Relaxed structures: RbLaSe2

In RbLaSe2, every La atom was replaced by Sc or Lu. Each began in the structure of RbLaSe2, and the atoms and the lattice relaxed within its symmetry.

RbLaSe2 (R-3m), relaxed in vdW-DF (SIESTA):
{"group": "R-3m", "cell": {"a": 4.548, "c": 24.282}, "sites": [["La", "3b", 0, 0, 0.5], ["Rb", "3a", 0, 0, 0], ["Se", "6c", 0, 0, 0.2346]]}

RbScSe2 (R-3m), relaxed in LDA (GPAW):
{"group": "R-3m", "cell": {"a": 3.921, "c": 23.059}, "sites": [["Rb", "3a", 0, 0, 0], ["Sc", "3b", 0, 0, 0.5], ["Se", "6c", 0, 0, 0.2297]]}

RbScSe2 (R-3m), relaxed in vdW-DF (SIESTA):
{"group": "R-3m", "cell": {"a": 4.108, "c": 24.066}, "sites": [["Rb", "3a", 0, 0, 0], ["Sc", "3b", 0, 0, 0.5], ["Se", "6c", 0, 0, 0.2288]]}

RbLuSe2 (R-3m), relaxed in LDA (GPAW):
{"group": "R-3m", "cell": {"a": 4.038, "c": 23.173}, "sites": [["Lu", "3b", 0, 0, 0.5], ["Rb", "3a", 0, 0, 0], ["Se", "6c", 0, 0, 0.232]]}

RbLuSe2 (R-3m), relaxed in vdW-DF (SIESTA):
{"group": "R-3m", "cell": {"a": 4.239, "c": 24.222}, "sites": [["Lu", "3b", 0, 0, 0.5], ["Rb", "3a", 0, 0, 0], ["Se", "6c", 0, 0, 0.2311]]}

RbLuSe2 (R-3m), held on the lattice of RbLaSe2, relaxed in PBEsol (VASP):
{"group": "R-3m", "cell": {"a": 4.411, "c": 23.526}, "sites": [["Lu", "3b", 0, 0, 0.5], ["Rb", "3a", 0, 0, 0], ["Se", "6c", 0, 0, 0.2275]]}

RbLuSe2 (R-3m), held on the lattice of RbLaSe2, relaxed in LDA (GPAW):
{"group": "R-3m", "cell": {"a": 4.368, "c": 23.103}, "sites": [["Lu", "3b", 0, 0, 0.5], ["Rb", "3a", 0, 0, 0], ["Se", "6c", 0, 0, 0.2279]]}

RbLuSe2 (R-3m), held on the lattice of RbLaSe2, relaxed in vdW-DF (SIESTA):
{"group": "R-3m", "cell": {"a": 4.548, "c": 24.282}, "sites": [["Lu", "3b", 0, 0, 0.5], ["Rb", "3a", 0, 0, 0], ["Se", "6c", 0, 0, 0.2279]]}
